Crystal record: La2CoPtO6 (P21/c)

The starting structure is a calculated one from the Open Quantum Materials Database.

How was it computed?
We optimised the atoms and lattice with plane-wave PBEsol, keeping the symmetry. We then ran the hybrid HSE06 on the result.

Computing times, on virtual CPUs of a shared AMD EPYC server
Method | k-points | One run
PBEsol | 5×4×3 | 72 s on 2 CPUs
r2SCAN | 5×4×3 | 66 s on 2 CPUs
HISS | 3×3×2 | 3.4 min on 2 CPUs
HSE06 | 3×3×2 | 2.6 min on 2 CPUs
PBEsol+DMFT (w2dynamics) | 6×6×4 | not given
One run is the wall time to compute the 20-atom cell from scratch, at fixed geometry with those k-points, plus any analysis of its bands, orbitals and charges, which differs between methods. Semilocal runs correct the energies, forces and stresses of HISS and HSE06 for a coarse k-mesh, and a single run's time leaves them out. DMFT's k-points and times are for primitive cells, which can have fewer atoms, and one run covers its bands and all the iterations of its loop.

Spin-orbit coupling is left out of the properties listed below, though the crystal holds Pt. The HSE06 k-mesh is coarse, which can put its gap about 0.1 eV off. Bulk La2CoPtO6 was computed with parallel spins. At its relaxed geometry under PBEsol, one antiparallel start ends within 15 meV per magnetic atom, so the true order is left open.

Where are the atoms?
The crystal is monoclinic (P21/c). Its primitive cell in fractional coordinates:
a, b, c = 5.452, 5.785, 9.475 Å; α, β, γ = 90°, 124.81°, 90°
O 0.8481 0.2012 0.5452
O 0.1519 0.7988 0.4548
O 0.1519 0.7012 0.9548
O 0.8481 0.2988 0.0452
O 0.7446 0.7046 0.5464
O 0.2554 0.2954 0.4536
O 0.2554 0.2046 0.9536
O 0.7446 0.7954 0.0464
O 0.6672 0.0263 0.7548
O 0.3328 0.9737 0.2452
O 0.3328 0.5263 0.7452
O 0.6672 0.4737 0.2548
Co 0 0 0
Co 0 0.5 0.5
La 0.7666 0.0593 0.25
La 0.2334 0.9407 0.75
La 0.2334 0.5593 0.25
La 0.7666 0.4407 0.75
Pt 0.5 0 0.5
Pt 0.5 0.5 0

What does the calculation predict?
Property | PBEsol | HSE06
Band gap (eV) | 0.02 | 2.98
Formation energy (eV/atom) | −2.142 | n/a
Spin moment per atom (μB) | 0.30 | 0.30
Volume per atom (Å³) | 12.27 | n/a

The PBEsol gap is so narrow that the bands may be crossed or inverted. The hybrid HISS in a DFT program disagrees on the band gap, giving 3.92 eV. Dynamical mean-field theory (PBEsol+DMFT in w2dynamics; U = 8.1 eV and J = 0.88 eV on Co d; a static U of 8 eV on O p; no 4f states) describes the paramagnet at 600 K. Such results depend on U and J, and a gap is typically 0.6 eV off. The paramagnet is an insulator, whose states are 80% Co d just below the gap and 18% just above. It has a gap of about 1.6 eV and unscreened d moments of up to 2.8 μB.

What has been measured?
The measured ordered moment of Co is 2.8 μB at 12 K (Lee et al., 2018; it includes the orbital moment), while PBEsol gives 2.36 μB.

What is known of its stability?
At 0 K, PBEsol finds no imaginary vibration at the zone centre.